Relaxed structures: TiVC2

One point defect at a time was put into TiVC2: C vacancy; V vacancy; C interstitial. The perfect cell has 28 atoms. Its lattice was held, and the atoms relaxed.

A neutral C vacancy in TiVC2 (R-3m), 28-atom cell, relaxed in r2SCAN (VASP):
{"group": "R3", "cell": {"a": 7.915, "c": 14.702}, "sites": [["C", "3a", 0, 0, 0.2536], ["C", "9b", 0.0456, 0.8072, 0.9196], ["C", "9b", 0.0493, 0.8086, 0.4136], ["C", "9b", 0.1419, 0.4292, 0.2534], ["C", "9b", 0.1427, 0.4263, 0.7471], ["Ti", "3a", 0, 0, 0.501], ["Ti", "9b", 0.0448, 0.8076, 0.1651], ["Ti", "9b", 0.1345, 0.4209, 0.5035], ["V", "3a", 0, 0, 0.0002], ["V", "9b", 0.047, 0.7941, 0.6627], ["V", "9b", 0.1375, 0.4293, 0.0012]]}

A neutral C vacancy in TiVC2 (R-3m), 28-atom cell, relaxed in PBE (VASP):
{"group": "R3", "cell": {"a": 7.925, "c": 14.722}, "sites": [["C", "3a", 0, 0, 0.2535], ["C", "9b", 0.0456, 0.8073, 0.9195], ["C", "9b", 0.0491, 0.8086, 0.4137], ["C", "9b", 0.1419, 0.4292, 0.2532], ["C", "9b", 0.1427, 0.4264, 0.7472], ["Ti", "3a", 0, 0, 0.501], ["Ti", "9b", 0.045, 0.8076, 0.1652], ["Ti", "9b", 0.1345, 0.4208, 0.5034], ["V", "3a", 0, 0, 0.0002], ["V", "9b", 0.0474, 0.7948, 0.6627], ["V", "9b", 0.1378, 0.4293, 0.0012]]}

A neutral V vacancy in TiVC2 (R-3m), 28-atom cell, relaxed in r2SCAN (VASP):
{"group": "R-3", "cell": {"a": 7.915, "c": 14.702}, "sites": [["C", "6c", 0, 0, 0.2504], ["C", "18f", 0.0446, 0.8067, 0.4135], ["C", "18f", 0.0502, 0.8012, 0.9198], ["Ti", "3b", 0, 0, 0.5], ["Ti", "18f", 0.0519, 0.8164, 0.1632], ["V", "18f", 0.0507, 0.8064, 0.6675]]}

A neutral C interstitial in TiVC2 (R-3m), 28-atom cell, relaxed in r2SCAN (VASP):
29
Lattice="4.4874 0.8636 4.9007 -2.9916 3.4544 4.9007 -1.4958 -4.318 4.9007" pbc="T T T"
C -0.048 0.021 3.721
V 0.054 -1.588 4.923
V -1.504 0.847 4.922
V 1.382 0.874 4.91
V 4.035 0.632 5.058
C -0.091 -3.495 5.945
C -1.488 -0.877 6.063
C 1.461 -0.894 6.126
C -3.072 1.676 6.118
C -0.032 1.734 6.089
C 2.888 1.703 6.175
Ti -2.949 -0.009 7.236
Ti -1.538 2.561 7.344
Ti -1.533 -2.583 7.359
Ti 1.479 -2.625 7.352
Ti -0.004 -0.019 7.359
Ti 2.937 -0.03 7.436
Ti 1.445 2.579 7.369
C -0.013 -1.762 8.602
C -1.428 0.889 8.574
C -0.119 3.406 8.602
C 3.051 -1.894 8.72
C -3.091 -1.596 8.729
C 1.471 0.83 8.65
C -3.37 -0.217 9.378
V -1.357 -0.855 9.794
V 1.458 -0.909 9.827
V -0.022 1.636 9.794
C -0.002 -0.035 11.008
